Orthorhombic Sc2PtAgAl4 from first principles

This crystal was modelled from Sc2IrCuAl4 (Amm2) by replacing Cu by Ag, then replacing Ir by Pt.

Structure relaxed by r2SCAN in the program VASP. Relaxed separately: the machine-learned potential SevenNet-0.

Computing times, on virtual CPUs of a shared Intel Xeon server
Method | k-points | One run
r2SCAN (VASP) | 6×11×11 | not given
r2SCAN (GPAW) | 6×11×11 | 9.5 min on 8 CPUs
mBEEF (VASP) | 6×11×11 | not given
SevenNet-0 | n/a | under 1 s on 1 CPU
One run is the wall time to compute the 8-atom cell from scratch, at fixed geometry with those k-points, plus any analysis of its bands, orbitals and charges, which differs between methods.

The density of states is a broadened average over interpolated bands, and can be 20% or more from the value at the Fermi level itself.

Orthorhombic, Amm2 (No. 38), with a = 6.695 Å, b = 4.247 Å, c = 9.878 Å
Al 4c (0.196, 0, 0.708), 4c (0.295, 0, 0.440)
Sc 2a (0, 0, 0.999), 2b (1/2, 0, 0.151)
Ag 2b (1/2, 0, 0.868)
Pt 2a (0, 0, 0.280)

Property | r2SCAN | SevenNet-0
Formation energy (eV/atom) | −0.720 | −0.662
Volume per atom (Å³) | 17.56 | 17.87
Bulk modulus (GPa) | n/a | 95
Density of states at E_F (states/eV per atom) | 0.28 | n/a

It has no band gap in r2SCAN.

At 0 K, SevenNet-0 finds it unstable, with imaginary vibration in a supercell of 64 atoms (down to 29i cm⁻¹).